RuIr2NbO8 (Cmmm)

The starting structure is that of IrO2 (P4_2/mnm), with 1/4 of the Ir replaced by Nb and 1/4 of the Ir replaced by Ru in one ordered arrangement.

How was it computed?
Structure relaxed by PBEsol in the program GPAW. Relaxed separately: the machine-learned potential MACE-MPA-0 and LDA (VASP).

Computing times, on virtual CPUs of a shared server
Method | k-points | One run
PBEsol (GPAW) | 7×7×5 | 2 min on 8 CPUs
LDA (VASP) | 7×7×5 | not given
r2SCAN (VASP) | 7×7×5 | not given
MACE-MPA-0 | n/a | under 1 s on 1 CPU
One run is the wall time to compute the 12-atom cell from scratch, at fixed geometry with those k-points, plus any analysis of its bands, orbitals and charges, which differs between methods.

A machine-learned potential finds that this structure, once disturbed, distorts and gains at least 5 meV per atom. The density of states is a broadened average over interpolated bands, and can be 20% or more from the value at the Fermi level itself.

What does the calculation predict?
Formation energy (eV/atom): PBEsol gives −1.412, LDA gives −1.680
Volume per atom (Å³): PBEsol gives 10.77, MACE-MPA-0 gives 11.40, LDA gives 10.75
Bulk modulus (GPa): MACE-MPA-0 gives 238
Density of states within 0.4 eV of E_F (states/eV per atom): PBEsol gives 0.40, LDA gives 0.40

It has no band gap in PBEsol, and the states at the Fermi level are mainly Ir d, Ru d and O p.

What is known of its stability?
At 0 K, MACE-MPA-0 finds it unstable, with imaginary vibration in a supercell of 48 atoms (down to 39i cm⁻¹).

Where are the atoms?
The crystal is orthorhombic (Cmmm). Its primitive cell in extended XYZ format, in Å:
12
Lattice="3.2165 -3.277 0 3.2165 3.277 0 0 0 6.1334" pbc="T T T"
O 3.216 1.311 4.643
O 5.2 0 0
O 3.216 -1.311 4.643
O 1.233 0 0
O 3.216 1.311 1.49
O 5.156 0 3.067
O 3.216 -1.311 1.49
O 1.277 0 3.067
Nb 3.216 0 0
Ru 3.216 0 3.067
Ir 0 0 4.58
Ir 0 0 1.554